Relaxed structures: MnFe7

Biaxial strain was applied to MnFe7 in the (010) plane. Positive strain is tensile. Indices refer to the conventional cell of the ordered crystal (Cmmm). On the cubic axes of the simpler crystal in which Mn and Fe aren't told apart, (010) is of the type {110}. The atoms and the rest of the lattice relaxed, so that the only stress is the imposed one.

MnFe7 (Cmmm), -0.5% biaxial strain in the (010) plane, spin-polarized, relaxed in PBEsol (VASP):
{"group": "Cmmm", "cell": {"a": 2.764, "b": 3.946, "c": 15.738}, "sites": [["Fe", "2a", 0, 0, 0], ["Fe", "4k", 0, 0, 0.2502], ["Fe", "4l", 0, 0.5, 0.1249], ["Fe", "4l", 0, 0.5, 0.3756], ["Mn", "2d", 0, 0, 0.5]]}

MnFe7 (Cmmm), +0.5% biaxial strain in the (010) plane, spin-polarized, relaxed in PBEsol (VASP):
{"group": "Cmmm", "cell": {"a": 2.792, "b": 3.914, "c": 15.897}, "sites": [["Fe", "2a", 0, 0, 0], ["Fe", "4k", 0, 0, 0.2505], ["Fe", "4l", 0, 0.5, 0.125], ["Fe", "4l", 0, 0.5, 0.3758], ["Mn", "2d", 0, 0, 0.5]]}

MnFe7 (Cmmm), +1% biaxial strain in the (010) plane, spin-polarized, relaxed in PBEsol (VASP):
{"group": "Cmmm", "cell": {"a": 2.805, "b": 3.898, "c": 15.976}, "sites": [["Fe", "2a", 0, 0, 0], ["Fe", "4k", 0, 0, 0.2506], ["Fe", "4l", 0, 0.5, 0.1251], ["Fe", "4l", 0, 0.5, 0.3759], ["Mn", "2d", 0, 0, 0.5]]}

MnFe7 (Cmmm), +1% biaxial strain in the (010) plane, other dimensions held, spin-polarized, relaxed in PBEsol (VASP):
{"group": "Cmmm", "cell": {"a": 2.805, "b": 3.93, "c": 15.976}, "sites": [["Fe", "2a", 0, 0, 0], ["Fe", "4k", 0, 0, 0.2506], ["Fe", "4l", 0, 0.5, 0.1251], ["Fe", "4l", 0, 0.5, 0.3759], ["Mn", "2d", 0, 0, 0.5]]}
